Relaxed structures: Cu2HgSnS4

In Cu2HgSnS4, one Sn atom in 4 was replaced by Al or Ga. All runs used one cell of 32 atoms, in which the atoms and the lattice relaxed.

Cu2HgSnS4 (I-42m), relaxed in SG4 (VASP):
{"group": "I-42m", "cell": {"a": 5.543, "c": 10.825}, "sites": [["Cu", "4d", 0, 0.5, 0.25], ["Hg", "2a", 0, 0, 0], ["S", "8i", 0.2415, 0.2415, 0.6427], ["Sn", "2b", 0, 0, 0.5]]}

Al substituting for Sn in Cu2HgSnS4 (I-42m), 1 in 4, relaxed in r2SCAN (VASP):
{"group": "I-4m2", "cell": {"a": 7.835, "c": 21.821}, "sites": [["Al", "2a", 0, 0, 0], ["Cu", "16j", 0.2458, 0.2467, 0.1224], ["Hg", "4e", 0, 0, 0.2526], ["Hg", "4f", 0, 0.5, 0.005], ["S", "8i", 0, 0.2254, 0.0655], ["S", "8i", 0, 0.2416, 0.5702], ["S", "8i", 0, 0.258, 0.8203], ["S", "8i", 0, 0.2626, 0.3224], ["Sn", "2b", 0, 0, 0.5], ["Sn", "2c", 0, 0.5, 0.25], ["Sn", "2d", 0, 0.5, 0.75]]}

Al substituting for Sn in Cu2HgSnS4 (I-42m), 1 in 4, relaxed in PBEsol (GPAW):
{"group": "I-4m2", "cell": {"a": 7.781, "c": 21.756}, "sites": [["Al", "2a", 0, 0, 0], ["Cu", "16j", 0.2457, 0.2474, 0.1227], ["Hg", "4e", 0, 0, 0.2522], ["Hg", "4f", 0, 0.5, 0.0036], ["S", "8i", 0, 0.2278, 0.066], ["S", "8i", 0, 0.2431, 0.5709], ["S", "8i", 0, 0.2564, 0.8211], ["S", "8i", 0, 0.2605, 0.3228], ["Sn", "2b", 0, 0, 0.5], ["Sn", "2c", 0, 0.5, 0.25], ["Sn", "2d", 0, 0.5, 0.75]]}

Al substituting for Sn in Cu2HgSnS4 (I-42m), 1 in 4, relaxed in SG4 (VASP):
{"group": "I-4m2", "cell": {"a": 7.76, "c": 21.676}, "sites": [["Al", "2a", 0, 0, 0], ["Cu", "16j", 0.2457, 0.2473, 0.1226], ["Hg", "4e", 0, 0, 0.2524], ["Hg", "4f", 0, 0.5, 0.0041], ["S", "8i", 0, 0.2273, 0.066], ["S", "8i", 0, 0.2435, 0.571], ["S", "8i", 0, 0.2561, 0.8211], ["S", "8i", 0, 0.2605, 0.3231], ["Sn", "2b", 0, 0, 0.5], ["Sn", "2c", 0, 0.5, 0.25], ["Sn", "2d", 0, 0.5, 0.75]]}

Ga substituting for Sn in Cu2HgSnS4 (I-42m), 1 in 4, relaxed in r2SCAN (VASP) (doubtful: two programs disagree under PBEsol):
{"group": "I-4m2", "cell": {"a": 7.84, "c": 21.831}, "sites": [["Cu", "16j", 0.2459, 0.2471, 0.1227], ["Ga", "2a", 0, 0, 0], ["Hg", "4e", 0, 0, 0.2521], ["Hg", "4f", 0, 0.5, 0.0049], ["S", "8i", 0, 0.2276, 0.0664], ["S", "8i", 0, 0.2416, 0.5701], ["S", "8i", 0, 0.2585, 0.8205], ["S", "8i", 0, 0.2621, 0.3221], ["Sn", "2b", 0, 0, 0.5], ["Sn", "2c", 0, 0.5, 0.25], ["Sn", "2d", 0, 0.5, 0.75]]}

Ga substituting for Sn in Cu2HgSnS4 (I-42m), 1 in 4, relaxed in PBEsol (GPAW) (doubtful: two programs disagree under PBEsol):
{"group": "I-4m2", "cell": {"a": 7.787, "c": 21.78}, "sites": [["Cu", "16j", 0.2462, 0.248, 0.123], ["Ga", "2a", 0, 0, 0], ["Hg", "4e", 0, 0, 0.2515], ["Hg", "4f", 0, 0.5, 0.0036], ["S", "8i", 0, 0.2307, 0.0672], ["S", "8i", 0, 0.2431, 0.5708], ["S", "8i", 0, 0.257, 0.8212], ["S", "8i", 0, 0.2598, 0.3224], ["Sn", "2b", 0, 0, 0.5], ["Sn", "2c", 0, 0.5, 0.25], ["Sn", "2d", 0, 0.5, 0.75]]}

Ga substituting for Sn in Cu2HgSnS4 (I-42m), 1 in 4, relaxed in SG4 (VASP):
{"group": "I-4m2", "cell": {"a": 7.764, "c": 21.689}, "sites": [["Cu", "16j", 0.246, 0.2478, 0.1228], ["Ga", "2a", 0, 0, 0], ["Hg", "4e", 0, 0, 0.2519], ["Hg", "4f", 0, 0.5, 0.0042], ["S", "8i", 0, 0.229, 0.0668], ["S", "8i", 0, 0.2436, 0.5709], ["S", "8i", 0, 0.2565, 0.8213], ["S", "8i", 0, 0.2601, 0.3229], ["Sn", "2b", 0, 0, 0.5], ["Sn", "2c", 0, 0.5, 0.25], ["Sn", "2d", 0, 0.5, 0.75]]}
